Relaxed structures: InGaZnO4

In InGaZnO4, one Zn atom in 4 was replaced by Mn, Sn or Pt. All runs used one cell of 28 atoms, in which the atoms and the lattice relaxed.

Mn substituting for Zn in InGaZnO4 (R3m), 1 in 4, spin-polarized, relaxed in HSE06:
{"group": "R3m", "cell": {"a": 6.638, "c": 25.875}, "sites": [["Ga", "3a", 0, 0, 0.5685], ["Ga", "9b", 0.1674, 0.3348, 0.9017], ["In", "3a", 0, 0, 0.7843], ["In", "9b", 0.1669, 0.3338, 0.119], ["Mn", "3a", 0, 0, 0], ["O", "3a", 0, 0, 0.0791], ["O", "3a", 0, 0, 0.4926], ["O", "3a", 0, 0, 0.6449], ["O", "3a", 0, 0, 0.9046], ["O", "9b", 0.0004, 0.5002, 0.0774], ["O", "9b", 0.0029, 0.5014, 0.493], ["O", "9b", 0.1674, 0.3349, 0.2347], ["O", "9b", 0.1716, 0.3432, 0.9773], ["Zn", "9b", 0.0003, 0.5002, 0.0008]]}

Mn substituting for Zn in InGaZnO4 (R3m), 1 in 4, spin-polarized, relaxed in PBEsol:
{"group": "R3m", "cell": {"a": 6.648, "c": 25.788}, "sites": [["Ga", "3a", 0, 0, 0.4313], ["Ga", "9b", 0.0017, 0.5009, 0.4315], ["In", "3a", 0, 0, 0.2163], ["In", "9b", 0.0006, 0.5003, 0.2149], ["Mn", "3a", 0, 0, 0.0005], ["O", "3a", 0, 0, 0.0942], ["O", "3a", 0, 0, 0.3546], ["O", "3a", 0, 0, 0.5073], ["O", "3a", 0, 0, 0.9228], ["O", "9b", 0.0011, 0.5005, 0.098], ["O", "9b", 0.0074, 0.5037, 0.3551], ["O", "9b", 0.167, 0.3339, 0.2565], ["O", "9b", 0.1679, 0.3359, 0.8404], ["Zn", "9b", 0.0003, 0.5001, 0.9995]]}

Mn substituting for Zn in InGaZnO4 (R3m), 1 in 4, spin-polarized, relaxed in r2SCAN:
{"group": "R3m", "cell": {"a": 6.638, "c": 25.85}, "sites": [["Ga", "3a", 0, 0, 0.4314], ["Ga", "9b", 0.0015, 0.5007, 0.4315], ["In", "3a", 0, 0, 0.216], ["In", "9b", 0.0006, 0.5003, 0.2144], ["Mn", "3a", 0, 0, 0.9999], ["O", "3a", 0, 0, 0.0951], ["O", "3a", 0, 0, 0.355], ["O", "3a", 0, 0, 0.5073], ["O", "3a", 0, 0, 0.9214], ["O", "9b", 0.0016, 0.5008, 0.0985], ["O", "9b", 0.0099, 0.505, 0.3558], ["O", "9b", 0.167, 0.3339, 0.2564], ["O", "9b", 0.1682, 0.3364, 0.8402], ["Zn", "9b", 0.1667, 0.3335, 0.3327]]}

Mn substituting for Zn in InGaZnO4 (R3m), 1 in 4, spin-polarized, relaxed in r2SCAN+rVV10:
{"group": "R3m", "cell": {"a": 6.62, "c": 25.783}, "sites": [["Ga", "3a", 0, 0, 0.4313], ["Ga", "9b", 0.0014, 0.5007, 0.4315], ["In", "3a", 0, 0, 0.216], ["In", "9b", 0.0006, 0.5003, 0.2144], ["Mn", "3a", 0, 0, 0.9999], ["O", "3a", 0, 0, 0.0951], ["O", "3a", 0, 0, 0.3549], ["O", "3a", 0, 0, 0.5072], ["O", "3a", 0, 0, 0.9214], ["O", "9b", 0.0015, 0.5008, 0.0986], ["O", "9b", 0.0099, 0.5049, 0.3557], ["O", "9b", 0.167, 0.334, 0.2564], ["O", "9b", 0.1683, 0.3365, 0.8402], ["Zn", "9b", 0.1667, 0.3334, 0.3326]]}

Sn substituting for Zn in InGaZnO4 (R3m), 1 in 4, relaxed in HSE06:
{"group": "R3m", "cell": {"a": 6.661, "c": 26.475}, "sites": [["Ga", "3a", 0, 0, 0.5684], ["Ga", "9b", 0.1683, 0.3366, 0.8995], ["In", "3a", 0, 0, 0.7827], ["In", "9b", 0.168, 0.336, 0.1214], ["O", "3a", 0, 0, 0.0887], ["O", "3a", 0, 0, 0.4924], ["O", "3a", 0, 0, 0.6441], ["O", "3a", 0, 0, 0.9083], ["O", "9b", 0.0021, 0.5011, 0.0774], ["O", "9b", 0.0137, 0.5068, 0.4938], ["O", "9b", 0.1687, 0.3374, 0.2322], ["O", "9b", 0.1788, 0.3575, 0.9738], ["Sn", "3a", 0, 0, 0.0006], ["Zn", "9b", 0.1669, 0.3338, 0.3353]]}

Sn substituting for Zn in InGaZnO4 (R3m), 1 in 4, relaxed in PBEsol:
{"group": "R3m", "cell": {"a": 6.672, "c": 26.401}, "sites": [["Ga", "3a", 0, 0, 0.5687], ["Ga", "9b", 0.1684, 0.3369, 0.8996], ["In", "3a", 0, 0, 0.7824], ["In", "9b", 0.1682, 0.3364, 0.1209], ["O", "3a", 0, 0, 0.0855], ["O", "3a", 0, 0, 0.4928], ["O", "3a", 0, 0, 0.6446], ["O", "3a", 0, 0, 0.9083], ["O", "9b", 0.0025, 0.5012, 0.077], ["O", "9b", 0.0111, 0.5056, 0.4934], ["O", "9b", 0.1683, 0.3365, 0.233], ["O", "9b", 0.1782, 0.3565, 0.9749], ["Sn", "3a", 0, 0, 0.0009], ["Zn", "9b", 0.1676, 0.3352, 0.3354]]}

Sn substituting for Zn in InGaZnO4 (R3m), 1 in 4, relaxed in r2SCAN:
{"group": "R3m", "cell": {"a": 6.661, "c": 26.447}, "sites": [["Ga", "3a", 0, 0, 0.5686], ["Ga", "9b", 0.1683, 0.3367, 0.8996], ["In", "3a", 0, 0, 0.7824], ["In", "9b", 0.1681, 0.3362, 0.1213], ["O", "3a", 0, 0, 0.0873], ["O", "3a", 0, 0, 0.4928], ["O", "3a", 0, 0, 0.6442], ["O", "3a", 0, 0, 0.9083], ["O", "9b", 0.0027, 0.5013, 0.077], ["O", "9b", 0.013, 0.5065, 0.4937], ["O", "9b", 0.1685, 0.337, 0.2325], ["O", "9b", 0.1787, 0.3574, 0.9742], ["Sn", "3a", 0, 0, 0.0009], ["Zn", "9b", 0.1671, 0.3343, 0.3353]]}

Sn substituting for Zn in InGaZnO4 (R3m), 1 in 4, relaxed in r2SCAN+rVV10:
{"group": "R3m", "cell": {"a": 6.642, "c": 26.377}, "sites": [["Ga", "3a", 0, 0, 0.5686], ["Ga", "9b", 0.1683, 0.3365, 0.8996], ["In", "3a", 0, 0, 0.7823], ["In", "9b", 0.1682, 0.3363, 0.1213], ["O", "3a", 0, 0, 0.0871], ["O", "3a", 0, 0, 0.4929], ["O", "3a", 0, 0, 0.6443], ["O", "3a", 0, 0, 0.9083], ["O", "9b", 0.0031, 0.5015, 0.077], ["O", "9b", 0.013, 0.5065, 0.4937], ["O", "9b", 0.1684, 0.3368, 0.2325], ["O", "9b", 0.1786, 0.3572, 0.9742], ["Sn", "3a", 0, 0, 0.0011], ["Zn", "9b", 0.1672, 0.3343, 0.3353]]}

Pt substituting for Zn in InGaZnO4 (R3m), 1 in 4, relaxed in HSE06:
28
Lattice="3.417 -5.7456 -0.0831 3.417 5.7456 0.0831 0 3.9508 8.505" pbc="T T T"
Zn 1.704 2.772 0.044
Zn 5.118 2.772 0.044
Zn 3.411 -0.24 0.114
O 3.411 0.079 2.035
O 1.699 2.973 2.017
O 5.123 2.973 2.017
O 3.411 5.997 2.01
In 3.411 -1.836 2.953
In 3.411 3.937 2.98
In 1.713 1.065 3.053
In 5.108 1.065 3.053
O 1.69 -0.903 4.009
O 5.131 -0.903 4.009
O 3.411 2.001 4.03
O 3.411 -3.678 4.068
O 1.727 1.025 5.93
O 5.095 1.025 5.93
O 3.411 3.878 5.941
Ga 3.411 1.957 5.973
Ga 1.786 4.874 6.023
Ga 5.035 4.874 6.023
Ga 3.411 7.697 6.141
O 3.411 -1.684 6.229
O 3.411 1.898 7.913
O 1.929 4.761 7.991
O 4.892 4.761 7.991
O 3.411 7.43 7.956
Pt 3.411 -1.38 8.265

Pt substituting for Zn in InGaZnO4 (R3m), 1 in 4, relaxed in PBEsol:
28
Lattice="3.423 -5.7468 -0.0874 3.423 5.7468 0.0874 0 3.9579 8.5029" pbc="T T T"
Zn 1.698 2.756 0.041
Zn 5.135 2.756 0.041
Zn 3.417 -0.261 0.12
O 3.417 0.099 2.022
O 1.699 2.982 2.001
O 5.135 2.982 2.001
O 3.417 6.01 1.999
In 3.417 -1.828 2.938
In 3.417 3.946 2.96
In 1.715 1.077 3.054
In 5.119 1.077 3.054
O 1.694 -0.9 4
O 5.14 -0.9 4
O 3.417 2.013 4.031
O 3.417 -3.673 4.065
O 1.727 1.032 5.935
O 5.106 1.032 5.935
O 3.417 3.884 5.945
Ga 3.417 1.962 5.974
Ga 1.792 4.879 6.019
Ga 5.041 4.879 6.019
O 3.417 -1.681 6.233
Ga 3.417 7.708 6.158
O 3.417 1.896 7.919
O 1.935 4.753 8.002
O 4.899 4.753 8.002
O 3.417 7.438 7.985
Pt 3.417 -1.377 8.261

Pt substituting for Zn in InGaZnO4 (R3m), 1 in 4, relaxed in r2SCAN:
28
Lattice="3.4188 -5.7407 -0.0885 3.4188 5.7407 0.0885 0 3.9553 8.5112" pbc="T T T"
Zn 1.699 2.759 0.044
Zn 5.126 2.759 0.044
Zn 3.413 -0.256 0.122
O 3.413 0.098 2.027
O 1.697 2.978 2.007
O 5.129 2.978 2.007
O 3.413 5.999 2.022
In 3.413 -1.826 2.947
In 3.413 3.941 2.971
In 1.714 1.074 3.062
In 5.111 1.074 3.062
O 1.694 -0.9 4.011
O 5.131 -0.9 4.011
O 3.413 2.01 4.038
O 3.413 -3.669 4.071
O 1.727 1.029 5.936
O 5.098 1.029 5.936
O 3.413 3.88 5.945
Ga 3.413 1.961 5.978
Ga 1.79 4.873 6.027
Ga 5.036 4.873 6.027
O 3.413 -1.68 6.225
Ga 3.413 7.698 6.158
O 3.413 1.9 7.918
O 1.942 4.758 7.999
O 4.884 4.758 7.999
O 3.413 7.427 7.977
Pt 3.413 -1.37 8.271

Pt substituting for Zn in InGaZnO4 (R3m), 1 in 4, relaxed in r2SCAN+rVV10:
28
Lattice="3.4108 -5.7193 -0.0924 3.4108 5.7193 0.0924 0 3.9466 8.4901" pbc="T T T"
Zn 1.695 2.742 0.045
Zn 5.114 2.742 0.045
Zn 3.405 -0.266 0.126
O 3.405 0.11 2.021
O 1.69 2.975 2.001
O 5.119 2.975 2.001
O 3.405 5.982 2.02
In 3.405 -1.812 2.937
In 3.405 3.934 2.958
In 1.709 1.076 3.056
In 5.1 1.076 3.056
O 1.69 -0.895 3.999
O 5.119 -0.895 3.999
O 3.405 2.009 4.028
O 3.405 -3.653 4.056
O 1.722 1.031 5.919
O 5.088 1.031 5.919
O 3.405 3.869 5.931
Ga 3.405 1.957 5.963
Ga 1.786 4.856 6.014
Ga 5.023 4.856 6.014
Ga 3.405 7.675 6.148
O 3.405 -1.67 6.203
O 3.405 1.891 7.898
O 1.94 4.741 7.981
O 4.869 4.741 7.981
O 3.405 7.408 7.967
Pt 3.405 -1.362 8.248
